Relaxed structures: AuCu3

One point defect at a time was put into AuCu3: Au-on-Cu antisite (next to 12 Cu); Au vacancy. The perfect cell has 36 atoms. Its lattice was held, and the atoms relaxed.

A neutral Au-on-Cu antisite (next to 12 Cu) in AuCu3 (P-6m2), 36-atom cell, relaxed in PBEsol (Quantum ESPRESSO):
{"group": "P-6m2", "cell": {"a": 8.043, "c": 8.414}, "sites": [["Au", "1a", 0, 0, 0], ["Au", "1b", 0, 0, 0.5], ["Au", "1d", "1/3", "2/3", 0.5], ["Au", "1f", "2/3", "1/3", 0.5], ["Au", "6m", 0.3338, 0.0004, 0.5], ["Cu", "1c", "1/3", "2/3", 0], ["Cu", "1e", "2/3", "1/3", 0], ["Cu", "6l", 0.3392, 0.0003, 0], ["Cu", "6n", 0.1121, 0.556, 0.2334], ["Cu", "6n", 0.1167, 0.2334, 0.2368], ["Cu", "6n", 0.4453, 0.2227, 0.2324]]}

A neutral Au vacancy in AuCu3 (P-6m2), 36-atom cell, relaxed in PBEsol (Quantum ESPRESSO):
{"group": "P-6m2", "cell": {"a": 8.043, "c": 8.414}, "sites": [["Au", "1d", "1/3", "2/3", 0.5], ["Au", "1f", "2/3", "1/3", 0.5], ["Au", "6m", 0.3241, 0, 0.5], ["Cu", "1a", 0, 0, 0], ["Cu", "1c", "1/3", "2/3", 0], ["Cu", "1e", "2/3", "1/3", 0], ["Cu", "6l", 0.001, 0.3339, 0], ["Cu", "6n", 0.1098, 0.2196, 0.2351], ["Cu", "6n", 0.1102, 0.5551, 0.2345], ["Cu", "6n", 0.4422, 0.2211, 0.2333]]}
